AuAsZr2O6 (P4/mmm)

This crystal was derived from AuSbZr2O6 (P4/mmm; itself made from PbZrO3 by substitution) by replacing Sb by As.

PBEsol: plane-wave DFT (VASP), gave the structure
MACE-MPA-0: machine-learned potential, relaxed for itself

Computing times, on virtual CPUs of a shared server
Method | k-points | One run
PBEsol (VASP) | 8×8×4 | 2.8 min on 1 CPU
MACE-MPA-0 | n/a | under 1 s on 1 CPU
One run is the wall time to compute the 10-atom cell from scratch, at fixed geometry with those k-points, plus any analysis of its bands, orbitals and charges, which differs between methods.

A machine-learned potential finds that this structure, once disturbed, distorts and gains at least 453 meV per atom. The density of states is a broadened average over interpolated bands, and can be 20% or more from the value at the Fermi level itself. A review of the runs doubts the density of states from PBEsol (VASP), as the average over energy may be centred away from the program's own Fermi level.

The crystal is tetragonal (P4/mmm). Its primitive cell in POSCAR format:
AuAsZr2O6
1.0
3.9726 0 0
0 3.9726 0
0 0 8.3188
O Zr As Au
6 2 1 1
Direct
0 0 0
0 0.5 0.8091
0.5 0 0.8091
0 0 0.5
0 0.5 0.1909
0.5 0 0.1909
0 0 0.7536
0 0 0.2464
0.5 0.5 0
0.5 0.5 0.5

Formation energy (eV/atom): PBEsol gives −1.784, MACE-MPA-0 gives −1.831
Volume per atom (Å³): PBEsol gives 13.13, MACE-MPA-0 gives 13.70
Density of states at E_F (states/eV per atom): PBEsol gives 0.27

It has no band gap in PBEsol, and the states at the Fermi level are mainly O p.

At 0 K, MACE-MPA-0 finds it unstable, with imaginary vibration at the zone centre (down to 296i cm⁻¹).